Computed properties of MgScZr (I4mm)

The starting structure is a calculated one from the Alexandria database (agm003161636).

The geometry is from r2SCAN (VASP, 450 eV cutoff) under symmetry constraints. Single-point runs followed with the hybrid HSE06 (VASP). Values from PBEsol (VASP) and the machine-learned potential PET-OMat-S follow a separate relaxation.

Computing times, on virtual CPUs of a shared Intel Xeon server
Method | k-points | One run
r2SCAN (VASP) | 11×11×11 | not given
r2SCAN (GPAW) | 11×11×11 | 5.5 min on 4 CPUs
PBEsol (VASP) | 11×11×11 | not given
HSE06 (VASP) | 10×10×10 | not given
PET-OMat-S | n/a | under 1 s on 1 CPU
One run is the wall time to compute the 3-atom cell from scratch, at fixed geometry with those k-points, plus any analysis of its bands, orbitals and charges, which differs between methods. HSE06 (VASP) takes its exact exchange from every second k-point along each axis.

The Fermi velocity is from interpolated bands, which at times puts it 10 to 20% too low. HSE06 tends to make a metal's bands too wide and its moments too large, so a GGA is often nearer to measurement. The density of states is a broadened average over interpolated bands, and can be 20% or more from the value at the Fermi level itself.

The crystal is tetragonal (I4mm). Its primitive cell in POSCAR format:
MgScZr
1.0
0 -3.2631 0
-3.2631 0 0
1.6316 -1.6316 -6.6017
Mg Sc Zr
1 1 1
Direct
0.3268 0.6732 0.3464
0.9994 0.0006 0.0012
0.6587 0.3413 0.6826

Property | Method and value
Formation energy (eV/atom) | r2SCAN gives −0.050, PBEsol gives −0.039, PET-OMat-S gives −0.039
Volume per atom (Å³) | r2SCAN gives 23.43, PBEsol gives 22.59, PET-OMat-S gives 23.44
Bulk modulus (GPa) | PBEsol gives 61, PET-OMat-S gives 54
Density of states at E_F (states/eV per atom) | r2SCAN gives 0.79, HSE06 gives 0.45, PBEsol gives 0.80
Shear modulus (GPa) | PBEsol gives 34, PET-OMat-S gives 28
Debye temperature from elasticity (K) | PBEsol gives 342, PET-OMat-S gives 315
Highest phonon at Γ (cm⁻¹) | PBEsol gives 237, PET-OMat-S gives 229
Mean Fermi velocity (10⁵ m/s) | r2SCAN gives 2.7, HSE06 gives 4.2, PBEsol gives 2.8

It has no band gap in r2SCAN, and the states at the Fermi level are mainly Zr d and Sc d. It has none in HSE06 either.

At 0 K, PBEsol finds no imaginary vibration at the zone centre.